Orthorhombic Sr2Mn4PbGe3 from first principles

This crystal was built from BaMn2Ge2 (I4/mmm) by replacing 25% of the Ge by Pb in an ordered pattern, then replacing Ba by Sr.

We optimised the atoms and lattice with plane-wave PBEsol, keeping the symmetry. For comparison we relaxed it with the machine-learned potential PET-OMat-S and r2SCAN.

Computing times, on virtual CPUs of a shared AMD EPYC server
Method | k-points | One run
PBEsol | 6×5×6 | 2.5 min on 1 CPU
r2SCAN | 6×5×6 | 88 s on 2 CPUs
PET-OMat-S | n/a | under 1 s on 1 CPU
PBEsol+DMFT (w2dynamics) | 6×6×6 | not given
One run is the wall time to compute the 10-atom cell from scratch, at fixed geometry with those k-points, plus any analysis of its bands, orbitals and charges, which differs between methods. DMFT's k-points and times are for primitive cells, which can have fewer atoms, and one run covers its bands and all the iterations of its loop.

The formation energy's elemental references include antiferromagnetic fcc Mn. Bulk Sr2Mn4PbGe3 was computed with parallel spins. At its relaxed geometry under PBEsol, the lower of two antiparallel starts ends within 15 meV per magnetic atom, so the true order is left open.

{"space_group": "Amm2 (No. 38)", "abc_angstrom": [5.829, 5.791, 11.401], "angles": [90, 90, 90], "sites": [["Mn", "8f", 0.2808, 0.2284, 0.2557], ["Pb", "2a", 0, 0, 0.6376], ["Ge", "2b", 0.5, 0, 0.1175], ["Ge", "2b", 0.5, 0, 0.8728], ["Ge", "2a", 0, 0, 0.3588], ["Sr", "2a", 0, 0, 0.9911], ["Sr", "2b", 0.5, 0, 0.4995]]}

Formation energy (eV/atom): PBEsol gives −0.174, PET-OMat-S gives −0.183
Spin moment per atom (μB): PBEsol gives 0.82, r2SCAN gives 1.60
Volume per atom (Å³): PBEsol gives 19.24, PET-OMat-S gives 21.21
Bulk modulus (GPa): PBEsol gives 72, PET-OMat-S gives 29

It has no band gap in PBEsol, and the states at the Fermi level are mainly Mn d. The hybrid HSE06 in a DFT program has no result, as it relaxes the parent to another structure. Dynamical mean-field theory (PBEsol+DMFT in w2dynamics; U = 6 eV and J = 0.76 eV on Mn d) describes the paramagnet at 600 K. Such results depend on U and J. The paramagnet is a bad metal, in which d electrons of Mn scatter too strongly to form quasiparticles, so it has no mass enhancement. It has unscreened d moments of up to 2.6 μB.

At 0 K, PBEsol finds no imaginary vibration at the zone centre.